MnPd3Pt2 (C2)

This crystal was derived from MnPt5 (C2/m) by replacing 60% of the Pt by Pd in an ordered pattern.

We optimised the atoms and lattice with plane-wave r2SCAN in our DFT code, keeping the symmetry. For comparison we relaxed it with the hybrid HSE06 (our DFT code) and PBEsol (our DFT code).

Computing times, on virtual CPUs of a shared AMD EPYC server
Method | k-points | One run
r2SCAN (our DFT code) | 9×9×8 | 3.9 min on 2 CPUs
PBEsol (our DFT code) | 9×9×8 | 3.7 min on 1 CPU
OFR2 (VASP) | 9×9×8 | not given
r2SCAN+rVV10 (our DFT code) | 9×9×8 | 94 s on 2 CPUs
HSE06 (our DFT code) | 7×7×7 | 94 s on 8 CPUs
PBEsol+DMFT (w2dynamics) | 8×8×8 | not given
One run is the wall time to compute the 6-atom cell from scratch, at fixed geometry with those k-points, plus any analysis of its bands, orbitals and charges, which differs between methods. DMFT's k-points and times are for primitive cells, which can have fewer atoms, and one run covers its bands and all the iterations of its loop.

r2SCAN tends to overstate a metal's moments. The formation energy's elemental references include antiferromagnetic fcc Mn. HSE06 tends to make a metal's bands too wide and its moments too large, so a GGA is often nearer to measurement. Bulk MnPd3Pt2 was computed with parallel spins. At its relaxed geometry under PBEsol, the lower of two antiparallel starts ends about 60 meV per magnetic atom lower, so the moment, gap and stability given are not the ground state's.

The crystal is monoclinic (C2). Its primitive cell in JSON:
{"lattice_angstrom": [[2.3875, -4.1629, -0.0034], [2.3875, 4.1629, -0.0034], [-1.5758, 0.0, 4.5272]], "species": ["Mn", "Pt", "Pt", "Pd", "Pd", "Pd"], "fractional": [[0.0011, 0.9989, 0.0], [0.4995, 0.5005, 0.5], [0.1663, 0.8337, 0.5], [0.665, 0.335, 0.0], [0.3344, 0.6656, 0.0], [0.8336, 0.1664, 0.5]]}

Method | Formation energy (eV/atom) | Spin moment per atom (μB) | Volume per atom (Å³) | Bulk modulus (GPa)
r2SCAN | −0.312 | 0.91 | 14.99 | 195
HSE06 | −0.410 | 1.02 | 15.06 | n/a
PBEsol | −0.168 | 0.75 | 14.53 | 214

It has no band gap in r2SCAN, and the states at the Fermi level are mainly Pd d and Pt d. It has none in HSE06 either. The machine-learned potential PET-OMat-S disagrees on the bulk modulus, giving 120 GPa. Dynamical mean-field theory (PBEsol+DMFT in w2dynamics; U = 6 eV and J = 0.76 eV on Mn d; U = 5.1 eV and J = 0.7 eV on Pd d) describes the paramagnet at 600 K. Such results depend on U and J. The paramagnet is a metal whose carriers scatter off the localised d electrons of Mn, so no mass enhancement is given. It has unscreened d moments of up to 4.1 μB.

At 0 K, PBEsol finds no imaginary vibration at the zone centre. Its r2SCAN energy of mixing from MnPt5 and MnPd5 in the C2/m structure is −31 meV/atom.